Relaxed structures: Mn5FeCo6

Films of Mn5FeCo6 with (010) faces were cut to different thicknesses. Each has the bulk's composition, and bare surfaces. Indices refer to the conventional cell of the ordered crystal (Cmmm). On the cubic axes of the simpler crystal in which Mn and Fe aren't told apart, (010) is of the type {110}. The in-plane lattice was held at the bulk's, and all atoms relaxed.

The (010) surface of Mn5FeCo6 (Cmmm), 6.0 Å film, spin-polarized, relaxed in r2SCAN:
12
Lattice="5.6787 0 0 0 4.0186 0 0 0 16.9835" pbc="T T F"
Mn 0 0 6.517
Mn 2.839 0 6.489
Co 1.44 2.009 6.453
Co 4.239 2.009 6.453
Co 1.45 0 8.492
Co 4.229 0 8.492
Mn 0 2.009 8.492
Fe 2.839 2.009 8.492
Mn 0 0 10.467
Mn 2.839 0 10.495
Co 1.44 2.009 10.531
Co 4.239 2.009 10.531

The (010) surface of Mn5FeCo6 (Cmmm), 6.0 Å film, spin-polarized, relaxed in PBEsol:
12
Lattice="5.6163 0 0 0 3.9774 0 0 0 16.9835" pbc="T T F"
Mn 0 0 6.481
Mn 2.808 0 6.452
Co 1.393 1.989 6.642
Co 4.223 1.989 6.642
Co 1.415 0 8.492
Co 4.201 0 8.492
Mn 0 1.989 8.492
Fe 2.808 1.989 8.492
Co 1.393 1.989 10.342
Co 4.223 1.989 10.342
Mn 0 0 10.502
Mn 2.808 0 10.532

The (010) surface of Mn5FeCo6 (Cmmm), 11.9 Å film, spin-polarized, relaxed in r2SCAN:
24
Lattice="5.6787 0 0 0 4.0186 0 0 0 22.9439" pbc="T T F"
Co 1.436 2.009 6.407
Co 4.243 2.009 6.407
Mn 0 0 6.489
Mn 2.839 0 6.47
Mn 0 2.009 8.435
Fe 2.839 2.009 8.434
Co 1.447 0 8.46
Co 4.232 0 8.46
Co 1.431 2.009 10.446
Co 4.248 2.009 10.446
Mn 0 0 10.473
Mn 2.839 0 10.483
Co 1.431 0 12.498
Co 4.248 0 12.498
Mn 0 2.009 12.471
Mn 2.839 2.009 12.461
Mn 0 0 14.509
Fe 2.839 0 14.51
Co 1.447 2.009 14.484
Co 4.232 2.009 14.484
Co 1.436 0 16.537
Co 4.243 0 16.537
Mn 0 2.009 16.455
Mn 2.839 2.009 16.474

The (010) surface of Mn5FeCo6 (Cmmm), 11.9 Å film, spin-polarized, relaxed in PBEsol:
24
Lattice="5.6163 0 0 0 3.9774 0 0 0 22.9439" pbc="T T F"
Mn 0 0 6.476
Mn 2.808 0 6.454
Co 1.409 1.989 6.655
Co 4.207 1.989 6.655
Co 1.412 0 8.514
Co 4.205 0 8.514
Mn 0 1.989 8.493
Fe 2.808 1.989 8.499
Mn 0 0 10.477
Mn 2.808 0 10.488
Co 1.401 1.989 10.48
Co 4.216 1.989 10.48
Co 1.401 0 12.464
Co 4.216 0 12.464
Mn 0 1.989 12.467
Mn 2.808 1.989 12.456
Fe 2.808 0 14.445
Co 1.412 1.989 14.43
Co 4.205 1.989 14.43
Mn 0 0 14.45
Co 1.409 0 16.289
Co 4.207 0 16.289
Mn 0 1.989 16.468
Mn 2.808 1.989 16.489

The (010) surface of Mn5FeCo6 (Cmmm), 17.9 Å film, spin-polarized, relaxed in r2SCAN:
36
Lattice="5.6787 0 0 0 4.0186 0 0 0 28.9043" pbc="T T F"
Mn 2.839 0 6.434
Co 1.437 2.009 6.371
Co 4.242 2.009 6.371
Mn 0 0 6.456
Co 1.446 0 8.426
Co 4.233 0 8.426
Mn 0 2.009 8.401
Fe 2.839 2.009 8.401
Mn 0 0 10.438
Co 1.43 2.009 10.42
Co 4.248 2.009 10.42
Mn 2.839 0 10.45
Mn 0 2.009 12.442
Mn 2.839 2.009 12.437
Co 1.427 0 12.465
Co 4.252 0 12.465
Mn 0 0 14.452
Fe 2.839 0 14.452
Co 1.436 2.009 14.452
Co 4.243 2.009 14.452
Co 1.427 0 16.439
Co 4.252 0 16.439
Mn 0 2.009 16.462
Mn 2.839 2.009 16.467
Mn 0 0 18.467
Mn 2.839 0 18.454
Co 1.43 2.009 18.485
Co 4.248 2.009 18.485
Co 1.446 0 20.478
Co 4.233 0 20.478
Mn 0 2.009 20.503
Fe 2.839 2.009 20.503
Mn 0 0 22.448
Mn 2.839 0 22.471
Co 1.437 2.009 22.533
Co 4.242 2.009 22.533

The (010) surface of Mn5FeCo6 (Cmmm), 17.9 Å film, spin-polarized, relaxed in PBEsol:
36
Lattice="5.6163 0 0 0 3.9774 0 0 0 28.9043" pbc="T T F"
Mn 0 0 6.476
Mn 2.808 0 6.461
Co 1.407 1.989 6.658
Co 4.209 1.989 6.658
Co 1.412 0 8.516
Co 4.204 0 8.516
Mn 0 1.989 8.495
Fe 2.808 1.989 8.501
Mn 0 0 10.476
Mn 2.808 0 10.489
Co 1.4 1.989 10.479
Co 4.216 1.989 10.479
Co 1.405 0 12.473
Co 4.212 0 12.473
Mn 0 1.989 12.469
Mn 2.808 1.989 12.461
Mn 0 0 14.452
Fe 2.808 0 14.452
Co 1.41 1.989 14.452
Co 4.206 1.989 14.452
Co 1.405 0 16.431
Co 4.212 0 16.431
Mn 0 1.989 16.435
Mn 2.808 1.989 16.443
Mn 0 0 18.429
Mn 2.808 0 18.415
Co 1.4 1.989 18.425
Co 4.216 1.989 18.425
Co 1.412 0 20.388
Co 4.204 0 20.388
Mn 0 1.989 20.41
Fe 2.808 1.989 20.403
Co 1.407 1.989 22.246
Co 4.209 1.989 22.246
Mn 0 0 22.428
Mn 2.808 0 22.444
